Relaxed structures: HoPtSb

One point defect at a time was put into HoPtSb: Sb vacancy; Sb-on-Ho antisite; Sb-on-Pt antisite. The perfect cell has 24 atoms. Its lattice was held, and the atoms relaxed.

HoPtSb (F-43m), spin-polarized, relaxed in PBEsol (our DFT code):
{"group": "F-43m", "cell": {"a": 6.534}, "sites": [["Ho", "4a", 0, 0, 0], ["Pt", "4d", 0.25, 0.25, 0.75], ["Sb", "4b", 0, 0, 0.5]]}

HoPtSb (F-43m), spin-polarized, relaxed in r2SCAN (VASP):
{"group": "F-43m", "cell": {"a": 6.594}, "sites": [["Ho", "4a", 0, 0, 0], ["Pt", "4d", 0.25, 0.25, 0.75], ["Sb", "4b", 0, 0, 0.5]]}

HoPtSb (F-43m), spin-polarized, relaxed in r2SCAN-L (VASP):
{"group": "F-43m", "cell": {"a": 6.639}, "sites": [["Ho", "4a", 0, 0, 0], ["Pt", "4d", 0.25, 0.25, 0.75], ["Sb", "4b", 0, 0, 0.5]]}

A neutral Sb vacancy in HoPtSb (F-43m), 24-atom cell, spin-polarized, relaxed in PBEsol (our DFT code):
{"group": "F-43m", "cell": {"a": 13.068}, "sites": [["Ho", "4a", 0, 0, 0], ["Ho", "4b", 0, 0, 0.5], ["Ho", "24g", 0.0044, 0.25, 0.75], ["Pt", "16e", 0.1189, 0.1189, 0.6189], ["Pt", "16e", 0.1267, 0.1267, 0.1267], ["Sb", "4c", 0.25, 0.25, 0.25], ["Sb", "24f", 0, 0, 0.2471]]}
